Relaxed structures: TiVMo2O6

In TiVMo2O6, every V atom was replaced by Nb or Ta. Each began in the structure of TiVMo2O6, and the atoms and the lattice relaxed within its symmetry.

TiTaMo2O6 (R3), relaxed in r2SCAN:
{"group": "R3", "cell": {"a": 4.84, "c": 15.966}, "sites": [["Mo", "3a", 0, 0, 0.1873], ["Mo", "3a", 0, 0, 0.687], ["O", "9b", 0.0008, 0.6721, 0.0986], ["O", "9b", 0.0035, 0.3408, 0.2684], ["Ta", "3a", 0, 0, 0.512], ["Ti", "3a", 0, 0, 0.0118]]}

TiTaMo2O6 (R3), held on the lattice of TiVMo2O6, relaxed in r2SCAN:
{"group": "R3", "cell": {"a": 5.022, "c": 14.742}, "sites": [["Mo", "3a", 0, 0, 0.1882], ["Mo", "3a", 0, 0, 0.6876], ["O", "9b", 0.0004, 0.6684, 0.4328], ["O", "9b", 0.0025, 0.3255, 0.9345], ["Ta", "3a", 0, 0, 0.5116], ["Ti", "3a", 0, 0, 0.0101]]}

TiTaMo2O6 (R3), held on the lattice of TiVMo2O6, relaxed in PBEsol (doubtful: it relaxed to a cell whose proportions differ from the given one's by over 8%):
{"group": "R3", "cell": {"a": 4.79, "c": 15.344}, "sites": [["Mo", "3a", 0, 0, 0.1872], ["Mo", "3a", 0, 0, 0.6866], ["O", "9b", 0.0017, 0.3308, 0.935], ["O", "9b", 0.0028, 0.669, 0.7654], ["Ta", "3a", 0, 0, 0.5123], ["Ti", "3a", 0, 0, 0.012]]}
